Relaxed structures: TaNbAl10

Biaxial strain was applied to TaNbAl10 in the (0001) plane. Positive strain is tensile. The atoms and the rest of the lattice relaxed, so that the only stress is the imposed one.

TaNbAl10 (P312), relaxed in PBE (GPAW):
{"group": "P312", "cell": {"a": 5.011, "c": 9.033}, "sites": [["Al", "1a", 0, 0, 0], ["Al", "1c", "1/3", "2/3", 0], ["Al", "1d", "1/3", "2/3", 0.5], ["Al", "1f", "2/3", "1/3", 0.5], ["Al", "6l", 0.3334, 0.0038, 0.2501], ["Nb", "1b", 0, 0, 0.5], ["Ta", "1e", "2/3", "1/3", 0]]}

TaNbAl10 (P312), relaxed in rev-vdW-DF2 (VASP):
{"group": "P312", "cell": {"a": 5.002, "c": 8.997}, "sites": [["Al", "1a", 0, 0, 0], ["Al", "1c", "1/3", "2/3", 0], ["Al", "1d", "1/3", "2/3", 0.5], ["Al", "1f", "2/3", "1/3", 0.5], ["Al", "6l", 0.3337, 0.0043, 0.2499], ["Nb", "1b", 0, 0, 0.5], ["Ta", "1e", "2/3", "1/3", 0]]}

TaNbAl10 (P312), +0.75% biaxial strain in the (0001) plane, relaxed in PBE (GPAW):
{"group": "P312", "cell": {"a": 5.048, "c": 8.976}, "sites": [["Al", "1a", 0, 0, 0], ["Al", "1c", "1/3", "2/3", 0], ["Al", "1d", "1/3", "2/3", 0.5], ["Al", "1f", "2/3", "1/3", 0.5], ["Al", "6l", 0.3334, 0.006, 0.2501], ["Nb", "1b", 0, 0, 0.5], ["Ta", "1e", "2/3", "1/3", 0]]}

TaNbAl10 (P312), +0.75% biaxial strain in the (0001) plane, relaxed in r2SCAN (VASP):
{"group": "P312", "cell": {"a": 5.003, "c": 8.906}, "sites": [["Al", "1a", 0, 0, 0], ["Al", "1c", "1/3", "2/3", 0], ["Al", "1d", "1/3", "2/3", 0.5], ["Al", "1f", "2/3", "1/3", 0.5], ["Al", "6l", 0.3337, 0.0043, 0.2499], ["Nb", "1b", 0, 0, 0.5], ["Ta", "1e", "2/3", "1/3", 0]]}

TaNbAl10 (P312), +1.5% biaxial strain in the (0001) plane, relaxed in PBE (GPAW):
{"group": "P312", "cell": {"a": 5.086, "c": 8.922}, "sites": [["Al", "1a", 0, 0, 0], ["Al", "1c", "1/3", "2/3", 0], ["Al", "1d", "1/3", "2/3", 0.5], ["Al", "1f", "2/3", "1/3", 0.5], ["Al", "6l", 0.3334, 0.0083, 0.2501], ["Nb", "1b", 0, 0, 0.5], ["Ta", "1e", "2/3", "1/3", 0]]}

TaNbAl10 (P312), +1.5% biaxial strain in the (0001) plane, relaxed in r2SCAN (VASP):
{"group": "P312", "cell": {"a": 5.04, "c": 8.858}, "sites": [["Al", "1a", 0, 0, 0], ["Al", "1c", "1/3", "2/3", 0], ["Al", "1d", "1/3", "2/3", 0.5], ["Al", "1f", "2/3", "1/3", 0.5], ["Al", "6l", 0.3336, 0.0061, 0.2499], ["Nb", "1b", 0, 0, 0.5], ["Ta", "1e", "2/3", "1/3", 0]]}

TaNbAl10 (P312), +2.25% biaxial strain in the (0001) plane, relaxed in PBE (GPAW):
{"group": "P312", "cell": {"a": 5.123, "c": 8.871}, "sites": [["Al", "1a", 0, 0, 0], ["Al", "1c", "1/3", "2/3", 0], ["Al", "1d", "1/3", "2/3", 0.5], ["Al", "1f", "2/3", "1/3", 0.5], ["Al", "6l", 0.3334, 0.0105, 0.2501], ["Nb", "1b", 0, 0, 0.5], ["Ta", "1e", "2/3", "1/3", 0]]}

TaNbAl10 (P312), +2.25% biaxial strain in the (0001) plane, relaxed in rev-vdW-DF2 (VASP):
{"group": "P312", "cell": {"a": 5.113, "c": 8.827}, "sites": [["Al", "1a", 0, 0, 0], ["Al", "1c", "1/3", "2/3", 0], ["Al", "1d", "1/3", "2/3", 0.5], ["Al", "1f", "2/3", "1/3", 0.5], ["Al", "6l", 0.3336, 0.0117, 0.2499], ["Nb", "1b", 0, 0, 0.5], ["Ta", "1e", "2/3", "1/3", 0]]}

TaNbAl10 (P312), +2.25% biaxial strain in the (0001) plane, relaxed in r2SCAN (VASP):
{"group": "P312", "cell": {"a": 5.077, "c": 8.812}, "sites": [["Al", "1a", 0, 0, 0], ["Al", "1c", "1/3", "2/3", 0], ["Al", "1d", "1/3", "2/3", 0.5], ["Al", "1f", "2/3", "1/3", 0.5], ["Al", "6l", 0.3337, 0.008, 0.2499], ["Nb", "1b", 0, 0, 0.5], ["Ta", "1e", "2/3", "1/3", 0]]}

TaNbAl10 (P312), +2.25% biaxial strain in the (0001) plane, other dimensions held, relaxed in PBE (GPAW):
{"group": "P312", "cell": {"a": 5.123, "c": 9.034}, "sites": [["Al", "1a", 0, 0, 0], ["Al", "1c", "1/3", "2/3", 0], ["Al", "1d", "1/3", "2/3", 0.5], ["Al", "1f", "2/3", "1/3", 0.5], ["Al", "6l", 0.3335, 0.0097, 0.25], ["Nb", "1b", 0, 0, 0.5], ["Ta", "1e", "2/3", "1/3", 0]]}

TaNbAl10 (P312), +2.25% biaxial strain in the (0001) plane, other dimensions held, relaxed in r2SCAN (VASP):
{"group": "P312", "cell": {"a": 5.077, "c": 8.957}, "sites": [["Al", "1a", 0, 0, 0], ["Al", "1c", "1/3", "2/3", 0], ["Al", "1d", "1/3", "2/3", 0.5], ["Al", "1f", "2/3", "1/3", 0.5], ["Al", "6l", 0.3337, 0.0073, 0.2498], ["Nb", "1b", 0, 0, 0.5], ["Ta", "1e", "2/3", "1/3", 0]]}
